Crystal record: K2LiNbO4 (I-4)

This crystal was built from K2NaNbO4 (I-4) by replacing Na by Li.

Method
Structure relaxed by PBEsol in our DFT code. Also run on that structure: the hybrid HSE06 (VASP) and the hybrid HISS+SOC (our DFT code). Relaxed separately: the machine-learned potential MACE-MPA-0.

Computing times, on virtual CPUs of a shared Intel Xeon server
Method | k-points | One run
PBEsol (our DFT code) | 6×6×6 | 54 s on 1 CPU
r2SCAN (Quantum ESPRESSO) | 6×6×6 | not given
MVS (VASP) | 6×6×6 | not given
HISS+SOC (our DFT code) | 3×3×3 | 3 min on 2 CPUs
HSE06 (VASP) | 3×3×3 | not given
MACE-MPA-0 | n/a | 2 s on 1 CPU
One run is the wall time to compute the 8-atom cell from scratch, at fixed geometry with those k-points, plus any analysis of its bands, orbitals and charges, which differs between methods.

HISS is a doubly range-separated hybrid on PBE, with exact exchange only at middle range.

Structure
Tetragonal, I-4 (No. 82), with a = 5.765 Å, c = 7.779 Å
O 8g (0.141, 0.272, 0.382)
Li 2b (0, 0, 1/2)
K 2a (0, 0, 0), 2d (1/2, 0, 1/4)
Nb 2c (0, 1/2, 1/4)

K has 4 O at 2.62 to 2.79 Å; Li has 4 O at 1.99 Å; Nb has 4 O at 1.85 Å.

Properties
Property | Method and value
Band gap (eV) | PBEsol gives 4.45, HSE06 gives 6.13, HISS+SOC gives 6.92
Formation energy (eV/atom) | PBEsol gives −2.284, MACE-MPA-0 gives −2.352
Volume per atom (Å³) | PBEsol gives 16.16, MACE-MPA-0 gives 17.59
Mean static permittivity | PBEsol gives 9.0
Bulk modulus (GPa) | PBEsol gives 38, MACE-MPA-0 gives 40
Harmonic-mean electron mass (m_e) | PBEsol gives 0.677
Long-wavelength refractive index | PBEsol gives 1.71
Shear modulus (GPa) | PBEsol gives 13, MACE-MPA-0 gives 13
Debye temperature from elasticity (K) | PBEsol gives 274, MACE-MPA-0 gives 277
Highest TO phonon at Γ (cm⁻¹) | PBEsol gives 810, MACE-MPA-0 gives 765

In PBEsol the gap is nearly direct; the valence edge is mainly O p; the conduction edge is mainly K s and O s. r2SCAN in our DFT code has no result, as it relaxes the parent to another structure.

Stability
At 0 K, PBEsol finds no imaginary vibration at the zone centre.